Relaxed structures: Ge3Si3N8

In Ge3Si3N8, one N atom in 16 (next to 3 Si) was replaced by C, O or S. All runs used one cell of 28 atoms, in which the atoms and the lattice relaxed.

C substituting for N (next to 3 Si) in Ge3Si3N8 (R3), 1 in 16, spin-polarized, relaxed in PBE (VASP):
{"group": "R3", "cell": {"a": 9.527, "c": 11.516}, "sites": [["C", "3a", 0, 0, 0.2773], ["Ge", "9b", 0.166, 0.4558, 0.2072], ["Ge", "9b", 0.1673, 0.4542, 0.7102], ["N", "3a", 0, 0, 0.0395], ["N", "3a", 0, 0, 0.5222], ["N", "3a", 0, 0, 0.7812], ["N", "9b", 0.1363, 0.7917, 0.8283], ["N", "9b", 0.1412, 0.7857, 0.3281], ["N", "9b", 0.1503, 0.3526, 0.0685], ["N", "9b", 0.1508, 0.3577, 0.5676], ["Si", "9b", 0.1601, 0.7067, 0.9581], ["Si", "9b", 0.1691, 0.7077, 0.4585]]}

O substituting for N (next to 3 Si) in Ge3Si3N8 (R3), 1 in 16, relaxed in PBE (VASP):
{"group": "R3", "cell": {"a": 9.516, "c": 11.629}, "sites": [["Ge", "9b", 0.1671, 0.4565, 0.2076], ["Ge", "9b", 0.1675, 0.4557, 0.708], ["N", "3a", 0, 0, 0.0361], ["N", "3a", 0, 0, 0.5269], ["N", "3a", 0, 0, 0.7812], ["N", "9b", 0.1382, 0.7892, 0.8281], ["N", "9b", 0.14, 0.7885, 0.3289], ["N", "9b", 0.1509, 0.3569, 0.0671], ["N", "9b", 0.1511, 0.3569, 0.5673], ["O", "3a", 0, 0, 0.281], ["Si", "9b", 0.1575, 0.7079, 0.9587], ["Si", "9b", 0.168, 0.7074, 0.4592]]}

S substituting for N (next to 3 Si) in Ge3Si3N8 (R3), 1 in 16, relaxed in PBE (VASP):
{"group": "R3", "cell": {"a": 9.67, "c": 11.679}, "sites": [["Ge", "9b", 0.1673, 0.4579, 0.2063], ["Ge", "9b", 0.1732, 0.4556, 0.7097], ["N", "3a", 0, 0, 0.0234], ["N", "3a", 0, 0, 0.5278], ["N", "3a", 0, 0, 0.7797], ["N", "9b", 0.1298, 0.7934, 0.8286], ["N", "9b", 0.1427, 0.7832, 0.329], ["N", "9b", 0.1471, 0.3455, 0.0705], ["N", "9b", 0.1491, 0.3565, 0.567], ["S", "3a", 0, 0, 0.273], ["Si", "9b", 0.1329, 0.7133, 0.9614], ["Si", "9b", 0.1756, 0.7114, 0.4595]]}
